Relaxed structures: CoPtNi2N

In CoPtNi2N, every Pt atom was replaced by Ti or Pd. Each began in the structure of CoPtNi2N, and the atoms and the lattice relaxed within its symmetry.

CoTiNi2N (P4/mmm), spin-polarized, unstable to distortion according to a learned potential, relaxed in r2SCAN (doubtful):
{"group": "P4/mmm", "cell": {"a": 3.805, "c": 3.734}, "sites": [["Co", "1a", 0, 0, 0], ["N", "1b", 0, 0, 0.5], ["Ni", "2e", 0, 0.5, 0.5], ["Ti", "1c", 0.5, 0.5, 0]]}

CoPdNi2N (P4/mmm), spin-polarized, not the ground state, relaxed in PBEsol:
{"group": "P4/mmm", "cell": {"a": 3.77, "c": 3.687}, "sites": [["Co", "1a", 0, 0, 0], ["N", "1b", 0, 0, 0.5], ["Ni", "2e", 0, 0.5, 0.5], ["Pd", "1c", 0.5, 0.5, 0]]}

CoTiNi2N (P4/mmm), held on the lattice of CoPtNi2N, spin-polarized, relaxed in PBEsol (doubtful):
{"group": "P4/mmm", "cell": {"a": 3.789, "c": 3.673}, "sites": [["Co", "1a", 0, 0, 0], ["N", "1b", 0, 0, 0.5], ["Ni", "2e", 0, 0.5, 0.5], ["Ti", "1c", 0.5, 0.5, 0]]}

CoTiNi2N (P4/mmm), held on the lattice of CoPtNi2N, spin-polarized, relaxed in r2SCAN (doubtful):
{"group": "P4/mmm", "cell": {"a": 3.802, "c": 3.754}, "sites": [["Co", "1a", 0, 0, 0], ["N", "1b", 0, 0, 0.5], ["Ni", "2e", 0, 0.5, 0.5], ["Ti", "1c", 0.5, 0.5, 0]]}
